Relaxed structures: Ni3CdN

In Ni3CdN, every Ni atom was replaced by Ti or V. Each began in the structure of Ni3CdN, and the atoms and the lattice relaxed within its symmetry.

V3CdN (Pm-3m), relaxed in PBEsol:
{"group": "Pm-3m", "cell": {"a": 3.963}, "sites": [["Cd", "1a", 0, 0, 0], ["N", "1b", 0.5, 0.5, 0.5], ["V", "3c", 0, 0.5, 0.5]]}

V3CdN (Pm-3m), held on the lattice of Ni3CdN, relaxed in PBEsol:
{"group": "Pm-3m", "cell": {"a": 3.797}, "sites": [["Cd", "1a", 0, 0, 0], ["N", "1b", 0.5, 0.5, 0.5], ["V", "3c", 0, 0.5, 0.5]]}
